Cd5HgS3Te3 (P3m1)

The starting structure is that of CdS (P6_3mc), with 1/6 of the Cd replaced by Hg and 1/2 of the S replaced by Te in one ordered arrangement.

r2SCAN: meta-GGA DFT (VASP), gave the structure
PBE: plane-wave DFT (VASP), relaxed for itself
PET-OMat-S: machine-learned potential, relaxed for itself

Computing times, on virtual CPUs of a shared server
Method | k-points | One run
r2SCAN (VASP) | 7×7×1 | not given
r2SCAN (GPAW) | 7×7×1 | 93 s on 8 CPUs
PBE (VASP) | 7×7×1 | not given
MS2 (GPAW) | 7×7×1 | 3.9 min on 2 CPUs
PET-OMat-S | n/a | under 1 s on 1 CPU
One run is the wall time to compute the 12-atom cell from scratch, at fixed geometry with those k-points, plus any analysis of its bands, orbitals and charges, which differs between methods.

The formation energy's elemental references include the S8 molecule.

Property | Method and value
Formation energy (eV/atom) | r2SCAN gives −0.537, PBE gives −0.422, PET-OMat-S gives −0.434
Bulk modulus (GPa) | PET-OMat-S gives 41

At 0 K, PET-OMat-S finds no imaginary vibration in a supercell of 48 atoms.

The crystal is trigonal (P3m1). Its primitive cell in extended XYZ format, in Å:
12
Lattice="4.4017 0 0 -2.2008 3.8119 0 0 0 21.6586" pbc="T T T"
S 2.201 1.271 2.725
S 2.201 1.271 9.973
S 2.201 1.271 17.177
Cd 2.201 1.271 0.184
Cd 0 0 10.663
Cd 2.201 1.271 7.43
Cd 0 0 17.868
Cd 2.201 1.271 14.635
Te 0 0 6.3
Te 0 0 13.501
Te 0 0 20.706
Hg 0 0 3.462

Hg has 3 S at 2.65 and 1 Te at 2.84 Å.